Monoclinic BaGaNbO5 from first principles

This crystal was modelled from BaGaTaO5 (C2/c) by replacing Ta by Nb.

Method
Structure relaxed by r2SCAN in our DFT code. Also run on that structure: the hybrid HSE06 (our DFT code) and the hybrid DD-RSH-CAM (our DFT code). Relaxed separately: PBEsol (our DFT code).

Computing times, on virtual CPUs of a shared AMD EPYC server
Method | k-points | One run
r2SCAN (our DFT code) | 5×5×4 | 93 s on 1 CPU
PBEsol (our DFT code) | 5×5×4 | 48 s on 1 CPU
r2SCAN+D3(BJ) (our DFT code) | 5×5×4 | 55 s on 1 CPU
HSE06 (our DFT code) | 3×3×2 | 56 s on 1 CPU
DD-RSH-CAM (our DFT code) | 3×3×2 | 79 s on 1 CPU
HSE06+BSE (VASP) | 4×4×3 | not given
One run is the wall time to compute the 16-atom cell from scratch, at fixed geometry with those k-points, plus any analysis of its bands, orbitals and charges, which differs between methods. One run of DD-RSH-CAM (our DFT code) leaves out the run for its permittivity. The time of a method with +BSE in its name includes its semilocal bands and screening, but not the run whose gap it borrows.

A static permittivity above about 25 can be sensitive to the pseudopotential for Ba. Programs then differ by 10 to 40%, and two that agree can share an error. DD-RSH-CAM is a range-separated dielectric-dependent hybrid on PBE, with full exact exchange at short range and a share 1/ε∞ at long range. Its range is here the published mean, and isn't fitted. By the cell's electronic permittivity in r2SCAN, 1/ε∞ is 23.2%.

Properties
Property | Method and value
Band gap (eV) | r2SCAN gives 3.42, HSE06 gives 4.43, PBEsol gives 3.01, DD-RSH-CAM gives 5.73
Formation energy (eV/atom) | r2SCAN gives −2.811, PBEsol gives −2.637
Volume per atom (Å³) | r2SCAN gives 14.47, PBEsol gives 14.34
Mean static permittivity | PBEsol gives 68.1
Bulk modulus (GPa) | PBEsol gives 117
Harmonic-mean electron mass (m_e) | r2SCAN gives 1.044, PBEsol gives 0.934
Harmonic-mean hole mass (m_e) | r2SCAN gives 2.86, PBEsol gives 2.83

In r2SCAN the gap is indirect; the valence edge is mainly O p; the conduction edge is mainly Nb d. Excitons were added by the Bethe-Salpeter equation (HSE06+BSE, in VASP), on PBEsol bands moved rigidly to the gap of HSE06. In tests, such excitons' binding energies lay up to 35% above those of published calculations. The ions are held still. In a polar crystal their screening weakens the real binding, at times severalfold if it is well under 1 eV. The equation's k-mesh and limited bands can put its refractive index 5% off, or 10% near the absorption edge. HSE06's gap is often 1 to 3 eV too narrow in a wide-gap crystal, and about 1 eV in a thin film, which puts the excitons too low by as much, and an index up to 15% too high. In HSE06+BSE, the lowest direct exciton's binding energy is 0.75 eV and the mean refractive index at 589 nm is 2.25. The binding energy counts from the smallest direct gap, and that exciton is dark or weak.

Stability
At 0 K, r2SCAN finds no imaginary vibration at the zone centre.

Structure
The crystal is monoclinic, C2/c (No. 15), with a = 7.076 Å, b = 9.463 Å, c = 7.559 Å, β = 113.8°. Its sites are O 4e (0, 0.054, 3/4), 8f (0.089, 0.197, 0.099), 8f (0.293, 0.068, 0.594); Ga 4e (0, 0.311, 1/4); Ba 4e (0, 0.669, 1/4); Nb 4a (0, 0, 0). Ba has 7 O at 2.62 to 2.76 Å; Nb has 6 O at 1.96 to 2.01 Å; Ga has 4 O at 1.85 to 1.87 Å.